Monoclinic Hf2ZrSe3Te3 from first principles

The starting structure is that of HfSe2 (P-3m1), with 1/3 of the Hf replaced by Zr and 1/2 of the Se replaced by Te in one ordered arrangement.

Structure relaxed by PBE+D3(BJ) in the program GPAW.

Computing times, on virtual CPUs of a shared server
Method | k-points | One run
PBE+D3(BJ) (GPAW) | 9×5×9 | 5.2 min on 8 CPUs
One run is the wall time to compute the 9-atom cell from scratch, at fixed geometry with those k-points, plus any analysis of its bands, orbitals and charges, which differs between methods.

The density of states is a broadened average over interpolated bands, and can be 20% or more from the value at the Fermi level itself.

The crystal is monoclinic (Cm). Its primitive cell in POSCAR format:
Hf2ZrSe3Te3
1.0
0 3.7955 0
-0.0509 0 6.3899
9.8887 -1.8978 -0.0789
Se Zr Te Hf
3 1 3 2
Direct
0.7787 0.2436 0.5575
0.2194 0.7502 0.4388
0.5574 0.7494 0.1147
0.0023 0.9883 0.0047
0.4446 0.2768 0.8892
0.8862 0.7136 0.7724
0.1141 0.2855 0.2281
0.3292 0.0004 0.6584
0.6681 0.9923 0.3363

Formation energy (eV/atom): PBE+D3(BJ) gives −1.083
Volume per atom (Å³): PBE+D3(BJ) gives 26.65
Density of states at E_F (states/eV per atom): PBE+D3(BJ) gives 0.22

It has no band gap in PBE+D3(BJ), and the states at the Fermi level are mainly Hf d, Zr d and Te p.